Monoclinic Hg2Mg2Zn2SSe5 from first principles

Hg2Mg2Zn2SSe5 was modelled from Cd2Zn4SSe5 (Cm; itself made from ZnSe by substitution) by replacing Cd by Hg, then replacing 50% of the Zn by Mg in an ordered pattern.

Method
We optimised the atoms and lattice with plane-wave HSE06 in VASP, keeping the symmetry. For comparison we relaxed it with r2SCAN (VASP) and the machine-learned potential PET-OMAD-S.

Computing times, on virtual CPUs of a shared Intel Xeon server
Method | k-points | One run
HSE06 (VASP) | 3×3×1 | not given
r2SCAN (VASP) | 6×6×2 | not given
GLLB-SC (GPAW) | 6×6×2 | 5.8 min on 2 CPUs
MGGAC (VASP) | 6×6×2 | not given
HSE12 (VASP) | 4×4×1 | not given
PET-OMAD-S | n/a | under 1 s on 1 CPU
One run is the wall time to compute the 12-atom cell from scratch, at fixed geometry with those k-points, plus any analysis of its bands, orbitals and charges, which differs between methods. Semilocal runs correct the energies, forces and stresses of HSE06 (VASP) for a coarse k-mesh, and a single run's time leaves them out.

Spin-orbit coupling is left out of the properties listed below, though the crystal holds Hg. The formation energy's elemental references include the S8 molecule. The HSE06 k-mesh is coarse, which can put its gap about 0.1 eV off.

Structure
Monoclinic, Cm (No. 8), with a = 13.812 Å, b = 4.169 Å, c = 11.817 Å, β = 115.3°
S 2a (0.4917, 0, 0.8697)
Mg 2a (0.3394, 0, 0.6635), 2a (0.3341, 0, 0.1750)
Zn 2a (0.0011, 0, 0.4937), 2a (0.6691, 0, 0.3403)
Se 2a (0.8273, 0, 0.0481), 2a (0.1643, 0, 0.6918), 2a (0.8392, 0, 0.5352), 2a (0.5067, 0, 0.3802), 2a (0.1693, 0, 0.2237)
Hg 2a (0.9999, 0, 0.0021), 2a (0.6578, 0, 0.8266)

Properties
Property | HSE06 | r2SCAN | PET-OMAD-S
Band gap (eV) | 1.74 | 1.21 | n/a
Formation energy (eV/atom) | −0.847 | −0.838 | −0.689
Volume per atom (Å³) | 25.63 | 25.47 | 25.06
Bulk modulus (GPa) | n/a | n/a | 53

In HSE06 the gap is direct; the valence edge is mainly Se p. PBEsol in the program VASP disagrees on the band gap, giving 0.73 eV. Local-orbital LDA in the program SIESTA disagrees on the band gap, giving 0.77 eV.

Stability
At 0 K, PET-OMAD-S finds no imaginary vibration in a supercell of 48 atoms. Its HSE06 energy of mixing from Hg2Zn4SSe5 and Hg2Mg4SSe5 in the Cm structure is +4 meV/atom.